Relaxed structures: CsGeBr2I

One point defect at a time was put into CsGeBr2I: I vacancy; Br-on-I antisite; Br interstitial. The perfect cell has 30 atoms. Its lattice was held, and the atoms relaxed.

CsGeBr2I (Pm), relaxed in PBEsol (Quantum ESPRESSO):
{"group": "Pm", "cell": {"a": 5.553, "b": 5.81, "c": 5.553, "beta": 90.59}, "sites": [["Br", "1b", 0.0165, 0.5, 0.4976], ["Br", "1b", 0.5025, 0.5, 0.9835], ["Cs", "1a", 0.0093, 0, 0.9906], ["Ge", "1b", 0.4774, 0.5, 0.5228], ["I", "1a", 0.5124, 0, 0.4875]]}

A neutral I vacancy in CsGeBr2I (Pm), 30-atom cell, spin-polarized, relaxed in PBEsol (Quantum ESPRESSO):
29
Lattice="-7.8192 0 -5.9101 7.9668 0 -5.7095 3.9465 -11.7198 0.0501" pbc="T T T"
Br 2.163 -9.715 -8.866
Ge -0.032 -3.899 -8.751
Br -1.764 -1.988 -8.836
Ge 3.909 -7.819 -8.696
Br 2.178 -5.911 -8.737
Ge 3.908 -0.002 -8.663
Br 6.119 -9.833 -8.483
Br 6.119 -5.8 -8.53
Br 2.192 -1.903 -8.465
I -3.678 -7.794 -5.878
Cs -3.791 -3.933 -5.88
I -3.93 -0.015 -5.882
I 3.999 -7.887 -5.781
Cs 0.156 -7.815 -5.83
I 0.066 -3.957 -5.831
Cs 4.078 -3.983 -5.78
Cs 0.041 -0.05 -5.831
Cs 8.015 -7.718 -5.73
I 8.16 -3.799 -5.728
Br 2.124 -1.903 -3.144
Br 6.049 -9.833 -3.026
Br 6.048 -5.8 -2.978
Ge 3.835 -7.819 -2.869
Br 2.103 -5.911 -2.872
Ge -0.106 -3.899 -2.914
Br -1.84 -1.988 -2.873
Ge 3.835 -0.002 -2.902
Br 2.085 -9.715 -2.743
Cs 3.944 -11.666 0.029

A neutral Br-on-I antisite in CsGeBr2I (Pm), 30-atom cell, relaxed in PBEsol (Quantum ESPRESSO):
30
Lattice="-7.8192 0 -5.9101 7.9668 0 -5.7095 3.9465 -11.7198 0.0501" pbc="T T T"
Br -1.791 -5.793 -8.774
Br -1.772 -1.999 -8.805
Br 2.176 -9.722 -8.745
Ge 3.885 -7.808 -8.689
Br 2.156 -5.927 -8.733
Ge -0.062 -3.911 -8.743
Br 6.126 -9.822 -8.562
Br 2.176 -1.894 -8.618
Ge 3.892 0.001 -8.602
I -3.732 -7.831 -5.879
Cs -3.794 -3.905 -5.88
I -3.833 -0.002 -5.88
Cs 4.135 -11.71 -5.779
Cs 0.159 -7.825 -5.83
I 4.084 -7.78 -5.78
I 0.143 -3.912 -5.83
Cs 4.092 -3.799 -5.78
Br 4.07 0.001 -5.78
Cs 8.034 -7.912 -5.73
I 8.1 -3.918 -5.729
Cs 7.907 -0.011 -5.731
Br 2.105 -1.894 -2.991
Ge 3.821 0.001 -2.963
Br 6.054 -9.822 -2.946
Br 2.101 -9.722 -2.864
Ge 3.811 -7.808 -2.877
Br 2.081 -5.927 -2.876
Br -1.866 -5.793 -2.936
Ge -0.136 -3.911 -2.922
Br -1.847 -1.999 -2.904

A neutral Br interstitial in CsGeBr2I (Pm), 30-atom cell, relaxed in PBEsol (Quantum ESPRESSO):
31
Lattice="-7.8192 0 -5.9101 7.9668 0 -5.7095 3.9465 -11.7198 0.0501" pbc="T T T"
Br -1.17 -6.347 -8.752
Ge 0.893 -11.538 -8.726
Br 6.242 -9.79 -8.658
Br 1.546 -9.125 -8.717
Ge 4.11 -7.601 -8.685
Br 2.403 -5.723 -8.706
Ge -0.468 -3.951 -8.743
Br 2.393 -1.864 -8.707
Br -0.689 -0.486 -8.746
Cs 4.029 -3.861 -6.169
Cs 8.055 -7.753 -6.021
I 0.297 -11.687 -5.852
I -3.786 -7.76 -5.879
I 0.044 -3.82 -5.855
I 4.107 -7.76 -5.78
I 8.19 -11.687 -5.703
I 7.937 -3.82 -5.707
Cs 0.155 -7.753 -5.538
Cs -3.874 -3.861 -5.492
Cs 4.2 -11.654 -5.372
Br -1.894 -5.92 -2.95
Ge -3.905 -0.002 -2.976
Br 5.817 -9.766 -2.852
Br 2.145 -9.591 -2.899
Ge 4.09 -7.899 -2.874
Br 1.996 -5.721 -2.901
Ge 0.213 -3.784 -2.924
Br 5 -3.228 -2.863
Br -1.84 -1.903 -2.95
Br 1.892 -1.931 -2.902
Cs 4.136 -11.654 -0.375
